Relaxed structures: Si5C4Ge

In Si5C4Ge, every Si atom was replaced by Sn or Pb. Each began in the structure of Si5C4Ge, and the atoms and the lattice relaxed within its symmetry.

Si5C4Ge (I-4m2), relaxed in MS-B86bl (VASP):
{"group": "I-4m2", "cell": {"a": 3.19, "c": 23.676}, "sites": [["C", "4e", 0, 0, 0.1146], ["C", "4e", 0, 0, 0.2952], ["Ge", "2b", 0, 0, 0.5], ["Si", "2c", 0, 0.5, 0.25], ["Si", "4f", 0, 0.5, 0.0715], ["Si", "4f", 0, 0.5, 0.6599]]}

Si5C4Ge (I-4m2), relaxed in HSE06 (our DFT code):
{"group": "I-4m2", "cell": {"a": 3.174, "c": 23.565}, "sites": [["C", "4e", 0, 0, 0.1149], ["C", "4e", 0, 0, 0.295], ["Ge", "2b", 0, 0, 0.5], ["Si", "2c", 0, 0.5, 0.25], ["Si", "4f", 0, 0.5, 0.0721], ["Si", "4f", 0, 0.5, 0.6602]]}

Si5C4Ge (I-4m2), relaxed in AM05 (SIESTA):
{"group": "I-4m2", "cell": {"a": 3.188, "c": 23.718}, "sites": [["C", "4e", 0, 0, 0.1149], ["C", "4e", 0, 0, 0.2951], ["Ge", "2b", 0, 0, 0.5], ["Si", "2c", 0, 0.5, 0.25], ["Si", "4f", 0, 0.5, 0.072], ["Si", "4f", 0, 0.5, 0.6602]]}

Sn5C4Ge (I-4m2), relaxed in PBEsol (our DFT code):
{"group": "I-4m2", "cell": {"a": 3.651, "c": 27.076}, "sites": [["C", "4e", 0, 0, 0.1133], ["C", "4e", 0, 0, 0.2955], ["Ge", "2b", 0, 0, 0.5], ["Sn", "2c", 0, 0.5, 0.25], ["Sn", "4f", 0, 0.5, 0.0684], ["Sn", "4f", 0, 0.5, 0.659]]}

Sn5C4Ge (I-4m2), relaxed in HSE06 (our DFT code):
{"group": "I-4m2", "cell": {"a": 3.7, "c": 26.292}, "sites": [["C", "4e", 0, 0, 0.1121], ["C", "4e", 0, 0, 0.296], ["Ge", "2b", 0, 0, 0.5], ["Sn", "2c", 0, 0.5, 0.25], ["Sn", "4f", 0, 0.5, 0.0651], ["Sn", "4f", 0, 0.5, 0.658]]}

Pb5C4Ge (I-4m2), relaxed in PBEsol (our DFT code):
{"group": "I-4m2", "cell": {"a": 3.813, "c": 28.656}, "sites": [["C", "4e", 0, 0, 0.1132], ["C", "4e", 0, 0, 0.2954], ["Ge", "2b", 0, 0, 0.5], ["Pb", "2c", 0, 0.5, 0.25], ["Pb", "4f", 0, 0.5, 0.0678], ["Pb", "4f", 0, 0.5, 0.6596]]}

Pb5C4Ge (I-4m2), relaxed in MS-B86bl (VASP):
{"group": "I-4m2", "cell": {"a": 3.856, "c": 28.908}, "sites": [["C", "4e", 0, 0, 0.1127], ["C", "4e", 0, 0, 0.2956], ["Ge", "2b", 0, 0, 0.5], ["Pb", "2c", 0, 0.5, 0.25], ["Pb", "4f", 0, 0.5, 0.0672], ["Pb", "4f", 0, 0.5, 0.6593]]}

Pb5C4Ge (I-4m2), relaxed in HSE06 (our DFT code):
{"group": "I-4m2", "cell": {"a": 3.816, "c": 28.52}, "sites": [["C", "4e", 0, 0, 0.1132], ["C", "4e", 0, 0, 0.2954], ["Ge", "2b", 0, 0, 0.5], ["Pb", "2c", 0, 0.5, 0.25], ["Pb", "4f", 0, 0.5, 0.0677], ["Pb", "4f", 0, 0.5, 0.6596]]}

Pb5C4Ge (I-4m2), relaxed in AM05 (SIESTA):
{"group": "I-4m2", "cell": {"a": 3.86, "c": 28.956}, "sites": [["C", "4e", 0, 0, 0.113], ["C", "4e", 0, 0, 0.2954], ["Ge", "2b", 0, 0, 0.5], ["Pb", "2c", 0, 0.5, 0.25], ["Pb", "4f", 0, 0.5, 0.0675], ["Pb", "4f", 0, 0.5, 0.6595]]}
